Monoclinic BaSrGa4Te8 from first principles

The starting structure is that of SrGa2Te4 (I422), with half of the Sr replaced by Ba in one ordered arrangement.

How was it computed?
Quantum ESPRESSO relaxed the cell in PBEsol, with GBRV 1.5 ultrasoft PBEsol pseudopotentials, cutoffs of 50 Ry for the orbitals and 400 Ry for the density, and Gaussian smearing of 0.02 eV. That geometry also served for the hybrid HSE06@PBE (GPAW). A copy was also relaxed with the machine-learned potential PET-OMat-S.

Computing times, on virtual CPUs of a shared server
Method | k-points | One run
PBEsol (Quantum ESPRESSO) | 4×4×2 | not given
r2SCAN+D3(BJ) (GPAW) | 4×4×2 | 3.4 min on 8 CPUs
HSE06@PBE (GPAW) | 2×2×1 | 53 s on 4 CPUs
PET-OMat-S | n/a | under 1 s on 1 CPU
One run is the wall time to compute the 14-atom cell from scratch, at fixed geometry with those k-points, plus any analysis of its bands, orbitals and charges, which differs between methods.

Spin-orbit coupling is left out of the properties listed below, though the crystal holds Te.

Where are the atoms?
The crystal is monoclinic (C2). Its primitive cell in extended XYZ format, in Å:
14
Lattice="-1.1675 -4.1427 -5.1827 -1.1675 4.1427 -5.1827 10.6201 0 0.0005" pbc="T T T"
Ga 7.353 -0.001 -2.589
Ga -1.167 0.001 -5.183
Ga 0.932 -0.001 -7.776
Ga 4.143 4.138 -5.182
Sr 4.143 0.007 -5.182
Te 5.186 1.466 -2.198
Te 9.531 1.448 -2.973
Te 7.24 -1.417 -4.819
Te 6.282 2.643 -5.591
Te -1.246 1.448 -7.392
Te 3.099 1.466 -8.167
Te 2.003 2.643 -4.774
Te 1.045 -1.417 -5.545
Ba -1.167 -4.139 -5.183

What does the calculation predict?
Property | PBEsol | HSE06@PBE | PET-OMat-S
Band gap (eV) | 0.10 | 0.67 | n/a
Formation energy (eV/atom) | −0.726 | n/a | −0.761
Volume per atom (Å³) | 32.57 | n/a | 35.22
Bulk modulus (GPa) | n/a | n/a | 21

What is known of its stability?
At 0 K, PET-OMat-S finds no imaginary vibration in a supercell of 56 atoms.